Relaxed structures: BiAsSe2

In BiAsSe2, every Se atom was replaced by S or Te. Each began in the structure of BiAsSe2, and the atoms and the lattice relaxed within its symmetry.

BiAsS2 (P3m1), held on the lattice of BiAsSe2, relaxed in PBE+D3(BJ):
{"group": "P3m1", "cell": {"a": 4.005, "c": 21.916}, "sites": [["As", "1a", 0, 0, 0.4613], ["As", "1b", "1/3", "2/3", 0.1248], ["As", "1b", "1/3", "2/3", 0.8771], ["Bi", "1a", 0, 0, 0.7217], ["Bi", "1c", "2/3", "1/3", 0.2813], ["Bi", "1c", "2/3", "1/3", 0.5308], ["S", "1a", 0, 0, 0.1974], ["S", "1a", 0, 0, 0.9295], ["S", "1b", "1/3", "2/3", 0.3496], ["S", "1b", "1/3", "2/3", 0.652], ["S", "1c", "2/3", "1/3", 0.0715], ["S", "1c", "2/3", "1/3", 0.803]]}
